Relaxed structures: ZrTa2Fe3

Biaxial strain was applied to ZrTa2Fe3 in the (001) plane. Positive strain is tensile. Indices refer to the conventional cell of the ordered crystal (P4/mmm). The atoms and the rest of the lattice relaxed, so that the only stress is the imposed one.

ZrTa2Fe3 (P4/mmm), spin-polarized, relaxed in PBEsol (VASP):
{"group": "P4/mmm", "cell": {"a": 3.042, "c": 9.317}, "sites": [["Fe", "1d", 0.5, 0.5, 0.5], ["Fe", "2h", 0.5, 0.5, 0.185], ["Ta", "2g", 0, 0, 0.3364], ["Zr", "1a", 0, 0, 0]]}

ZrTa2Fe3 (P4/mmm), spin-polarized, relaxed in AM05 (Quantum ESPRESSO):
{"group": "P4/mmm", "cell": {"a": 3.032, "c": 9.326}, "sites": [["Fe", "1d", 0.5, 0.5, 0.5], ["Fe", "2h", 0.5, 0.5, 0.1866], ["Ta", "2g", 0, 0, 0.3366], ["Zr", "1a", 0, 0, 0]]}

ZrTa2Fe3 (P4/mmm), -1.2% biaxial strain in the (001) plane, spin-polarized, relaxed in PBEsol (VASP):
{"group": "P4/mmm", "cell": {"a": 3.005, "c": 9.432}, "sites": [["Fe", "1d", 0.5, 0.5, 0.5], ["Fe", "2h", 0.5, 0.5, 0.1867], ["Ta", "2g", 0, 0, 0.3368], ["Zr", "1a", 0, 0, 0]]}

ZrTa2Fe3 (P4/mmm), -1.2% biaxial strain in the (001) plane, spin-polarized, relaxed in AM05 (Quantum ESPRESSO):
{"group": "P4/mmm", "cell": {"a": 2.996, "c": 9.461}, "sites": [["Fe", "1d", 0.5, 0.5, 0.5], ["Fe", "2h", 0.5, 0.5, 0.1895], ["Ta", "2g", 0, 0, 0.3372], ["Zr", "1a", 0, 0, 0]]}

ZrTa2Fe3 (P4/mmm), +1.2% biaxial strain in the (001) plane, spin-polarized, relaxed in PBEsol (VASP):
{"group": "P4/mmm", "cell": {"a": 3.078, "c": 9.197}, "sites": [["Fe", "1d", 0.5, 0.5, 0.5], ["Fe", "2h", 0.5, 0.5, 0.1833], ["Ta", "2g", 0, 0, 0.3361], ["Zr", "1a", 0, 0, 0]]}

ZrTa2Fe3 (P4/mmm), +1.2% biaxial strain in the (001) plane, spin-polarized, relaxed in AM05 (Quantum ESPRESSO):
{"group": "P4/mmm", "cell": {"a": 3.068, "c": 9.202}, "sites": [["Fe", "1d", 0.5, 0.5, 0.5], ["Fe", "2h", 0.5, 0.5, 0.1842], ["Ta", "2g", 0, 0, 0.3363], ["Zr", "1a", 0, 0, 0]]}

ZrTa2Fe3 (P4/mmm), +2.4% biaxial strain in the (001) plane, spin-polarized, relaxed in PBEsol (VASP):
{"group": "P4/mmm", "cell": {"a": 3.115, "c": 9.08}, "sites": [["Fe", "1d", 0.5, 0.5, 0.5], ["Fe", "2h", 0.5, 0.5, 0.1816], ["Ta", "2g", 0, 0, 0.3361], ["Zr", "1a", 0, 0, 0]]}

ZrTa2Fe3 (P4/mmm), +2.4% biaxial strain in the (001) plane, spin-polarized, relaxed in AM05 (Quantum ESPRESSO):
{"group": "P4/mmm", "cell": {"a": 3.105, "c": 9.08}, "sites": [["Fe", "1d", 0.5, 0.5, 0.5], ["Fe", "2h", 0.5, 0.5, 0.1823], ["Ta", "2g", 0, 0, 0.3361], ["Zr", "1a", 0, 0, 0]]}

ZrTa2Fe3 (P4/mmm), +2.4% biaxial strain in the (001) plane, other dimensions held, spin-polarized, relaxed in PBEsol (VASP):
{"group": "P4/mmm", "cell": {"a": 3.115, "c": 9.317}, "sites": [["Fe", "1d", 0.5, 0.5, 0.5], ["Fe", "2h", 0.5, 0.5, 0.1854], ["Ta", "2g", 0, 0, 0.3365], ["Zr", "1a", 0, 0, 0]]}

ZrTa2Fe3 (P4/mmm), +2.4% biaxial strain in the (001) plane, other dimensions held, spin-polarized, relaxed in AM05 (Quantum ESPRESSO):
{"group": "P4/mmm", "cell": {"a": 3.105, "c": 9.328}, "sites": [["Fe", "1d", 0.5, 0.5, 0.5], ["Fe", "2h", 0.5, 0.5, 0.1867], ["Ta", "2g", 0, 0, 0.3367], ["Zr", "1a", 0, 0, 0]]}
